Relaxed structures: GaAlNSb

In GaAlNSb, every Sb atom was replaced by P, As or Bi. Each began in the structure of GaAlNSb, and the atoms and the lattice relaxed within its symmetry.

GaAlNSb (Pmm2), unstable to distortion according to a learned potential, relaxed in r2SCAN (our DFT code):
{"group": "Pmm2", "cell": {"a": 3.197, "b": 4.012, "c": 5.74}, "sites": [["Al", "1a", 0, 0, 0.9136], ["Ga", "1d", 0.5, 0.5, 0.6207], ["N", "1c", 0.5, 0, 0.7445], ["Sb", "1b", 0, 0.5, 0.2212]]}

GaAlNSb (Pmm2), unstable to distortion according to a learned potential, relaxed in PBE+D3(BJ) (CP2K):
{"group": "Pmm2", "cell": {"a": 3.188, "b": 4.017, "c": 5.761}, "sites": [["Al", "1a", 0, 0, 0.9147], ["Ga", "1d", 0.5, 0.5, 0.622], ["N", "1c", 0.5, 0, 0.7437], ["Sb", "1b", 0, 0.5, 0.2196]]}

GaAlNP (Pmm2), relaxed in PBE+D3(BJ) (CP2K):
{"group": "Pmm2", "cell": {"a": 3.483, "b": 3.545, "c": 4.904}, "sites": [["Al", "1a", 0, 0, 0.947], ["Ga", "1d", 0.5, 0.5, 0.5436], ["N", "1c", 0.5, 0, 0.7645], ["P", "1b", 0, 0.5, 0.2449]]}

GaAlNAs (Pmm2), relaxed in PBE+D3(BJ) (CP2K):
{"group": "Pmm2", "cell": {"a": 3.49, "b": 3.651, "c": 5.073}, "sites": [["Al", "1a", 0, 0, 0.9371], ["As", "1b", 0, 0.5, 0.2403], ["Ga", "1d", 0.5, 0.5, 0.56], ["N", "1c", 0.5, 0, 0.7626]]}

GaAlNBi (Pmm2), unstable to distortion according to a learned potential, relaxed in r2SCAN (our DFT code):
{"group": "Pmm2", "cell": {"a": 3.247, "b": 3.965, "c": 6.057}, "sites": [["Al", "1a", 0, 0, 0.8961], ["Bi", "1b", 0, 0.5, 0.2276], ["Ga", "1d", 0.5, 0.5, 0.6314], ["N", "1c", 0.5, 0, 0.7449]]}

GaAlNBi (Pmm2), unstable to distortion according to a learned potential, relaxed in PBEsol (our DFT code):
{"group": "Pmm2", "cell": {"a": 3.234, "b": 3.943, "c": 6.079}, "sites": [["Al", "1a", 0, 0, 0.8972], ["Bi", "1b", 0, 0.5, 0.2288], ["Ga", "1d", 0.5, 0.5, 0.6315], ["N", "1c", 0.5, 0, 0.7424]]}

GaAlNBi (Pmm2), unstable to distortion according to a learned potential, relaxed in PBE+D3(BJ) (CP2K):
{"group": "Pmm2", "cell": {"a": 3.238, "b": 3.982, "c": 6.086}, "sites": [["Al", "1a", 0, 0, 0.8974], ["Bi", "1b", 0, 0.5, 0.2261], ["Ga", "1d", 0.5, 0.5, 0.6329], ["N", "1c", 0.5, 0, 0.7436]]}

GaAlNAs (Pmm2), held on the lattice of GaAlNSb, relaxed in r2SCAN (our DFT code):
{"group": "Pmm2", "cell": {"a": 3.197, "b": 4.012, "c": 5.74}, "sites": [["Al", "1a", 0, 0, 0.9402], ["As", "1b", 0, 0.5, 0.2241], ["Ga", "1d", 0.5, 0.5, 0.577], ["N", "1c", 0.5, 0, 0.7588]]}

GaAlNAs (Pmm2), held on the lattice of GaAlNSb, relaxed in PBEsol (our DFT code):
{"group": "Pmm2", "cell": {"a": 3.18, "b": 3.995, "c": 5.747}, "sites": [["Al", "1a", 0, 0, 0.936], ["As", "1b", 0, 0.5, 0.2169], ["Ga", "1d", 0.5, 0.5, 0.5935], ["N", "1c", 0.5, 0, 0.7536]]}

GaAlNAs (Pmm2), held on the lattice of GaAlNSb, relaxed in PBE+D3(BJ) (CP2K):
{"group": "Pmm2", "cell": {"a": 3.188, "b": 4.017, "c": 5.761}, "sites": [["Al", "1a", 0, 0, 0.9378], ["As", "1b", 0, 0.5, 0.2152], ["Ga", "1d", 0.5, 0.5, 0.5906], ["N", "1c", 0.5, 0, 0.7564]]}
